Relaxed structures: YCuSnS3

In YCuSnS3, one Cu atom in 6 was replaced by Mg, Ag or Cd. All runs used one cell of 36 atoms, in which the atoms and the lattice relaxed.

YCuSnS3 (Ama2), relaxed in HSEsol:
{"group": "Ama2", "cell": {"a": 10.132, "b": 12.686, "c": 3.947}, "sites": [["Cu", "4b", 0.25, 0.4739, 0.0271], ["S", "4b", 0.25, 0.0784, 0.011], ["S", "8c", 0.068, 0.3634, 0.9971], ["Sn", "4b", 0.25, 0.256, 0.6473], ["Y", "4a", 0, 0, 0.9993]]}

YCuSnS3 (Ama2), relaxed in HSE06:
{"group": "Ama2", "cell": {"a": 10.267, "b": 12.871, "c": 4.014}, "sites": [["Cu", "4b", 0.25, 0.4757, 0.0263], ["S", "4b", 0.25, 0.0788, 0.0077], ["S", "8c", 0.0683, 0.3661, 0.9932], ["Sn", "4b", 0.25, 0.2574, 0.662], ["Y", "4a", 0, 0, 0.9966]]}

Mg substituting for Cu in YCuSnS3 (Ama2), 1 in 6, relaxed in r2SCAN:
36
Lattice="0 6.4859 6.0932 0 6.4372 -6.04 -10.3326 0 0" pbc="T T T"
S -9.616 4.76 -4.06
S -5.883 4.76 -4.06
Mg -7.749 6.296 -3.982
S -4.5 8.125 -4.049
S -0.666 8.125 -4.049
Cu -2.583 6.826 -3.886
S -2.583 5.432 -1.986
Y -5.075 6.456 -1.933
Y -0.091 6.456 -1.933
S -7.749 7.454 -1.875
Sn -7.749 3.42 -1.33
Sn -2.583 9.511 -1.334
S -7.749 1.002 -0.087
S -9.626 4.716 0.023
S -5.873 4.716 0.023
S -4.477 8.198 0.031
S -0.69 8.198 0.031
S -2.583 11.918 0.02
Cu -7.749 6.098 0.175
Cu -2.583 6.848 0.158
Sn -2.583 3.071 0.705
Sn -7.749 9.732 0.751
Y -5.149 6.444 2.039
Y -0.017 6.444 2.039
S -2.583 5.469 2.05
S -7.749 7.428 2.089
Sn -7.749 3.424 2.742
Sn -2.583 9.548 2.689
S -4.47 8.209 4.008
S -0.696 8.209 4.008
S -9.628 4.729 4.052
S -5.871 4.729 4.052
Cu -7.749 6.107 4.146
Cu -2.583 6.846 4.138
Y -5.081 6.49 6.011
Y -0.085 6.49 6.011

Mg substituting for Cu in YCuSnS3 (Ama2), 1 in 6, relaxed in PBEsol:
36
Lattice="0 6.36 5.8828 0 6.3405 -5.8614 -10.1391 0 0" pbc="T T T"
S -9.473 4.628 -3.887
S -5.735 4.628 -3.887
S -4.397 8.054 -3.878
S -0.672 8.054 -3.878
Mg -7.604 6.164 -3.832
Cu -2.535 6.693 -3.786
S -2.535 5.315 -1.878
Y -4.994 6.359 -1.841
Y -0.076 6.359 -1.841
S -7.604 7.375 -1.762
Sn -7.604 3.36 -1.505
Sn -2.535 9.384 -1.511
S -7.604 1.016 -0.077
S -2.535 11.675 0.047
S -9.471 4.562 0.057
S -5.738 4.562 0.057
Cu -2.535 6.723 0.134
S -4.377 8.125 0.074
S -0.692 8.125 0.074
Cu -7.604 5.93 0.165
Sn -2.535 3.048 0.477
Sn -7.604 9.575 0.483
S -2.535 5.338 2.02
Y -5.064 6.336 2.004
Y -0.006 6.336 2.004
S -7.604 7.334 2.031
Sn -7.604 3.406 2.404
Sn -2.535 9.399 2.391
S -4.377 8.123 3.924
S -0.692 8.123 3.924
S -9.474 4.569 3.954
S -5.734 4.569 3.954
Cu -7.604 5.923 4.013
Cu -2.535 6.73 4.011
Y -4.997 6.369 5.845
Y -0.073 6.369 5.845

Mg substituting for Cu in YCuSnS3 (Ama2), 1 in 6, relaxed in HSE06:
36
Lattice="0 6.4894 6.1069 0 6.4492 -6.0625 -10.3095 0 0" pbc="T T T"
S -9.589 4.784 -4.079
S -5.875 4.784 -4.079
S -4.499 8.137 -4.068
S -0.655 8.137 -4.068
Mg -7.732 6.324 -3.999
Cu -2.577 6.797 -3.927
S -2.577 5.42 -1.996
Y -5.059 6.472 -1.945
Y -0.095 6.472 -1.945
S -7.732 7.49 -1.903
Sn -7.732 3.444 -1.331
Sn -2.577 9.482 -1.33
S -7.732 1.032 -0.066
S -9.612 4.736 0.011
S -5.852 4.736 0.011
S -4.478 8.195 0.034
S -0.677 8.195 0.034
S -2.577 11.916 0.022
Cu -2.577 6.807 0.138
Cu -7.732 6.144 0.16
Sn -2.577 3.057 0.708
Sn -7.732 9.753 0.74
Y -5.139 6.447 2.045
Y -0.016 6.447 2.045
S -2.577 5.446 2.055
S -7.732 7.463 2.091
Sn -2.577 9.54 2.697
Sn -7.732 3.439 2.754
S -4.464 8.205 4.013
S -0.691 8.205 4.013
S -9.609 4.744 4.061
S -5.855 4.744 4.061
Cu -2.577 6.807 4.137
Cu -7.732 6.152 4.166
Y -5.066 6.497 6.031
Y -0.088 6.497 6.031

Ag substituting for Cu in YCuSnS3 (Ama2), 1 in 6, relaxed in r2SCAN:
36
Lattice="0 6.4462 6.0522 0 6.4391 -6.0445 -10.3055 0 0" pbc="T T T"
S -9.737 4.647 -4.068
S -5.721 4.647 -4.068
S -4.443 8.151 -4.063
S -0.71 8.151 -4.063
Ag -7.729 6.193 -3.928
Cu -2.576 6.774 -3.92
S -2.576 5.461 -1.982
Y -5.14 6.445 -2.014
Y -0.013 6.445 -2.014
S -7.729 7.531 -1.806
Sn -7.729 3.37 -1.391
Sn -2.576 9.575 -1.339
S -7.729 1.046 -0.12
S -9.593 4.716 -0.024
S -5.865 4.716 -0.024
S -4.423 8.16 -0.017
S -0.73 8.16 -0.017
S -2.576 11.896 0.022
Cu -2.576 6.758 0.117
Cu -7.729 6.091 0.162
Sn -2.576 3.122 0.668
Sn -7.729 9.753 0.717
S -2.576 5.437 2.042
Y -5.145 6.44 2.004
Y -0.008 6.44 2.004
S -7.729 7.426 2.055
Sn -7.729 3.305 2.713
Sn -2.576 9.602 2.674
S -9.595 4.711 4.003
S -5.863 4.711 4.003
S -4.423 8.16 3.998
S -0.73 8.16 3.998
Cu -7.729 6.098 4.088
Cu -2.576 6.76 4.127
Y -5.144 6.442 6.014
Y -0.009 6.442 6.014

Ag substituting for Cu in YCuSnS3 (Ama2), 1 in 6, relaxed in PBEsol:
36
Lattice="0 6.3524 5.8646 0 6.3541 -5.8665 -10.1112 0 0" pbc="T T T"
Y -5.048 6.354 -5.864
Y -0.008 6.354 -5.864
S -9.582 4.525 -3.906
S -5.584 4.525 -3.906
S -4.367 8.102 -3.898
S -0.689 8.102 -3.898
Ag -7.583 6.012 -3.793
Cu -2.528 6.716 -3.802
S -2.528 5.378 -1.892
Y -5.044 6.359 -1.92
Y -0.012 6.359 -1.92
S -7.583 7.432 -1.743
Sn -7.583 3.305 -1.51
Sn -2.528 9.458 -1.48
S -7.583 1.043 -0.07
S -9.422 4.592 0.02
S -5.744 4.592 0.02
S -4.348 8.112 0.024
S -0.707 8.112 0.024
S -2.528 11.72 0.047
Cu -2.528 6.705 0.117
Cu -7.583 5.97 0.16
Sn -2.528 3.091 0.47
Sn -7.583 9.598 0.502
S -2.528 5.356 2.007
Y -5.048 6.356 1.978
Y -0.008 6.356 1.978
S -7.583 7.341 2.019
Sn -7.583 3.248 2.444
Sn -2.528 9.493 2.414
S -9.421 4.584 3.921
S -5.746 4.584 3.921
S -4.344 8.107 3.923
S -0.711 8.107 3.923
Cu -7.583 5.971 3.982
Cu -2.528 6.698 4.007

Ag substituting for Cu in YCuSnS3 (Ama2), 1 in 6, relaxed in HSEsol:
36
Lattice="0 6.3574 5.9624 0 6.355 -5.9597 -10.1449 0 0" pbc="T T T"
S -9.601 4.561 -4.002
S -5.616 4.561 -4.002
S -4.387 8.072 -3.994
S -0.685 8.072 -3.994
Ag -7.609 6.067 -3.861
Cu -2.536 6.68 -3.866
Y -5.06 6.36 -1.978
Y -0.012 6.36 -1.978
S -2.536 5.368 -1.939
S -7.609 7.442 -1.792
Sn -7.609 3.31 -1.418
Sn -2.536 9.455 -1.38
S -7.609 1.049 -0.079
S -9.458 4.628 -0.014
S -5.759 4.628 -0.014
S -4.37 8.081 -0.008
S -0.702 8.081 -0.008
S -2.536 11.716 0.033
Cu -2.536 6.671 0.116
Cu -7.609 6.01 0.159
Sn -2.536 3.089 0.601
Sn -7.609 9.609 0.634
S -2.536 5.347 2.026
Y -5.065 6.357 1.985
Y -0.008 6.357 1.985
S -7.609 7.353 2.037
Sn -7.609 3.256 2.609
Sn -2.536 9.482 2.576
S -9.458 4.622 3.954
S -5.759 4.622 3.954
Cu -7.609 6.017 4.045
S -4.369 8.078 3.952
S -0.704 8.078 3.952
Cu -2.536 6.669 4.069
Y -5.065 6.357 5.939
Y -0.008 6.357 5.939

Ag substituting for Cu in YCuSnS3 (Ama2), 1 in 6, relaxed in HSE06:
36
Lattice="0 6.4515 6.0668 0 6.4452 -6.06 -10.2843 0 0" pbc="T T T"
S -9.718 4.662 -4.082
S -5.708 4.662 -4.082
S -4.443 8.152 -4.076
S -0.699 8.152 -4.076
Ag -7.713 6.202 -3.935
Cu -2.571 6.751 -3.933
S -2.571 5.439 -1.983
Y -5.128 6.451 -2.02
Y -0.015 6.451 -2.02
S -7.713 7.558 -1.83
Sn -7.713 3.379 -1.387
Sn -2.571 9.572 -1.341
S -7.713 1.069 -0.096
S -9.584 4.73 -0.029
S -5.842 4.73 -0.029
S -4.426 8.162 -0.021
S -0.716 8.162 -0.021
S -2.571 11.88 0.024
Cu -2.571 6.742 0.117
Cu -7.713 6.122 0.158
Sn -2.571 3.114 0.673
Sn -7.713 9.768 0.71
S -2.571 5.418 2.05
Y -5.135 6.448 2.01
Y -0.008 6.448 2.01
S -7.713 7.462 2.061
Sn -7.713 3.324 2.719
Sn -2.571 9.597 2.684
S -9.585 4.726 4.009
S -5.841 4.726 4.009
S -4.426 8.16 4.005
S -0.716 8.16 4.005
Cu -7.713 6.132 4.108
Cu -2.571 6.743 4.136
Y -5.133 6.448 6.032
Y -0.009 6.448 6.032

Cd substituting for Cu in YCuSnS3 (Ama2), 1 in 6, relaxed in r2SCAN:
36
Lattice="0 6.479 6.0654 0 6.4805 -6.0667 -10.3226 0 0" pbc="T T T"
S -9.715 4.724 -4.102
S -5.768 4.724 -4.102
S -4.454 8.16 -4.065
S -0.707 8.16 -4.065
Cd -7.742 6.321 -4.011
Cu -2.581 6.791 -3.919
S -2.581 5.473 -1.977
Y -5.109 6.484 -1.969
Y -0.052 6.484 -1.969
S -7.742 7.545 -1.835
Sn -7.742 3.525 -1.4
Sn -2.581 9.614 -1.336
S -7.742 1.051 -0.178
S -9.661 4.727 -0.009
S -5.823 4.727 -0.009
S -4.428 8.211 0.002
S -0.733 8.211 0.002
S -2.581 11.958 0.001
Cu -2.581 6.793 0.12
Cu -7.742 6.042 0.159
Sn -2.581 3.12 0.715
Sn -7.742 9.766 0.684
S -2.581 5.469 2.047
Y -5.157 6.466 2.011
Y -0.004 6.466 2.011
S -7.742 7.438 2.031
Sn -7.742 3.482 2.699
Sn -2.581 9.617 2.692
S -9.658 4.734 4.02
S -5.826 4.734 4.02
S -4.427 8.207 3.993
S -0.734 8.207 3.993
Cu -7.742 6.055 4.097
Cu -2.581 6.792 4.122
Y -5.113 6.495 5.989
Y -0.048 6.495 5.989

Cd substituting for Cu in YCuSnS3 (Ama2), 1 in 6, relaxed in PBEsol:
36
Lattice="0 6.3687 5.8747 0 6.3586 -5.8636 -10.1243 0 0" pbc="T T T"
S -9.577 4.559 -3.899
S -5.61 4.559 -3.899
S -4.382 8.076 -3.878
S -0.68 8.076 -3.878
Cd -7.593 6.102 -3.821
Cu -2.531 6.702 -3.786
S -2.531 5.343 -1.874
Y -5.01 6.362 -1.863
Y -0.052 6.362 -1.863
S -7.593 7.458 -1.711
Sn -7.593 3.418 -1.552
Sn -2.531 9.434 -1.487
S -7.593 1.072 -0.117
S -9.457 4.58 0.057
S -5.73 4.58 0.057
Cu -2.531 6.718 0.126
S -4.362 8.132 0.057
S -0.701 8.132 0.057
S -2.531 11.711 0.052
Cu -7.593 5.947 0.172
Sn -7.593 9.586 0.421
Sn -2.531 3.069 0.488
S -2.531 5.353 2.018
Y -5.056 6.361 1.998
Y -0.006 6.361 1.998
S -7.593 7.362 2.02
Sn -7.593 3.402 2.376
Sn -2.531 9.444 2.414
S -9.452 4.585 3.944
S -5.735 4.585 3.944
S -4.355 8.129 3.93
S -0.707 8.129 3.93
Cu -7.593 5.951 3.99
Cu -2.531 6.716 4.016
Y -5.018 6.376 5.851
Y -0.044 6.376 5.851

Cd substituting for Cu in YCuSnS3 (Ama2), 1 in 6, relaxed in HSE06:
36
Lattice="0 6.4875 6.0839 0 6.4867 -6.0828 -10.3025 0 0" pbc="T T T"
S -9.706 4.726 -4.128
S -5.748 4.726 -4.128
S -4.454 8.163 -4.075
S -0.697 8.163 -4.075
Cd -7.727 6.288 -4.013
Cu -2.576 6.764 -3.943
S -2.576 5.452 -1.984
Y -5.101 6.479 -1.98
Y -0.051 6.479 -1.98
S -7.727 7.575 -1.873
Sn -7.727 3.571 -1.387
Sn -2.576 9.603 -1.338
S -7.727 1.08 -0.127
S -9.657 4.754 0.002
S -5.797 4.754 0.002
S -4.436 8.213 -0.01
S -0.716 8.213 -0.01
S -2.576 11.951 0.001
Cu -2.576 6.777 0.109
Cu -7.727 6.085 0.168
Sn -2.576 3.103 0.721
Sn -7.727 9.758 0.661
Y -5.14 6.487 2.021
Y -0.011 6.487 2.021
S -7.727 7.487 2.045
S -2.576 5.458 2.05
Sn -7.727 3.481 2.716
Sn -2.576 9.607 2.707
S -9.637 4.764 4.024
S -5.817 4.764 4.024
S -4.427 8.214 4.008
S -0.724 8.214 4.008
Cu -7.727 6.114 4.146
Cu -2.576 6.773 4.129
Y -5.106 6.505 6.014
Y -0.045 6.505 6.014
